Relaxed structures: TaPd2

In TaPd2, a fraction x of the Ta atoms was replaced by Nb. Every composition used one cell of 12 atoms with 4 of these sites, and the atoms and the lattice relaxed.

TaPd2 (C2/m), relaxed in r2SCAN (our DFT code):
{"group": "C2/m", "cell": {"a": 4.794, "b": 8.443, "c": 2.881, "beta": 126.91}, "sites": [["Pd", "4g", 0, 0.3349, 0], ["Ta", "2a", 0, 0, 0]]}

TaPd2 (C2/m), relaxed in PBEsol (our DFT code):
{"group": "C2/m", "cell": {"a": 4.781, "b": 8.372, "c": 2.849, "beta": 126.54}, "sites": [["Pd", "4g", 0, 0.3347, 0], ["Ta", "2a", 0, 0, 0]]}

TaPd2 (C2/m), relaxed in mBEEF (VASP):
{"group": "C2/m", "cell": {"a": 4.762, "b": 8.386, "c": 2.849, "beta": 126.7}, "sites": [["Pd", "4g", 0, 0.3354, 0], ["Ta", "2a", 0, 0, 0]]}

TaPd2 (C2/m), relaxed in HSE06 (our DFT code):
{"group": "C2/m", "cell": {"a": 4.761, "b": 8.451, "c": 2.953, "beta": 128.32}, "sites": [["Pd", "4g", 0, 0.336, 0], ["Ta", "2a", 0, 0, 0]]}

TaNbPd4 (C2/m), relaxed in r2SCAN (our DFT code):
{"group": "C2/m", "cell": {"a": 4.819, "b": 8.422, "c": 4.821, "beta": 107.47}, "sites": [["Nb", "2d", 0, 0.5, 0.5], ["Pd", "4g", 0, 0.3338, 0], ["Pd", "4h", 0, 0.1654, 0.5], ["Ta", "2a", 0, 0, 0]]}

TaNbPd4 (C2/m), relaxed in PBEsol (our DFT code):
{"group": "C2/m", "cell": {"a": 4.8, "b": 8.355, "c": 4.802, "beta": 108.06}, "sites": [["Nb", "2d", 0, 0.5, 0.5], ["Pd", "4g", 0, 0.3338, 0], ["Pd", "4h", 0, 0.1656, 0.5], ["Ta", "2a", 0, 0, 0]]}

TaNbPd4 (C2/m), relaxed in mBEEF (VASP):
{"group": "C2/m", "cell": {"a": 4.787, "b": 8.376, "c": 4.787, "beta": 107.52}, "sites": [["Nb", "2d", 0, 0.5, 0.5], ["Pd", "4g", 0, 0.3343, 0], ["Pd", "4h", 0, 0.1649, 0.5], ["Ta", "2a", 0, 0, 0]]}

TaNbPd4 (C2/m), relaxed in HSE06 (our DFT code):
{"group": "C2/m", "cell": {"a": 4.798, "b": 8.421, "c": 4.796, "beta": 106.68}, "sites": [["Nb", "2d", 0, 0.5, 0.5], ["Pd", "4g", 0, 0.3344, 0], ["Pd", "4h", 0, 0.1651, 0.5], ["Ta", "2a", 0, 0, 0]]}

TaNb3Pd8 (C2/m), relaxed in PBEsol (our DFT code):
{"group": "C2/m", "cell": {"a": 9.289, "b": 8.347, "c": 4.807, "beta": 100.84}, "sites": [["Nb", "2b", 0, 0.5, 0], ["Nb", "4i", 0.2484, 0.5, 0.7522], ["Pd", "4g", 0, 0.166, 0], ["Pd", "4h", 0, 0.3334, 0.5], ["Pd", "8j", 0.249, 0.166, 0.7488], ["Ta", "2c", 0, 0, 0.5]]}

NbPd2 (C2/m), relaxed in r2SCAN (our DFT code):
{"group": "C2/m", "cell": {"a": 4.842, "b": 8.406, "c": 2.82, "beta": 125.52}, "sites": [["Nb", "2a", 0, 0, 0], ["Pd", "4g", 0, 0.3335, 0]]}

NbPd2 (C2/m), relaxed in mBEEF (VASP):
{"group": "C2/m", "cell": {"a": 4.811, "b": 8.365, "c": 2.804, "beta": 125.58}, "sites": [["Nb", "2a", 0, 0, 0], ["Pd", "4g", 0, 0.3338, 0]]}
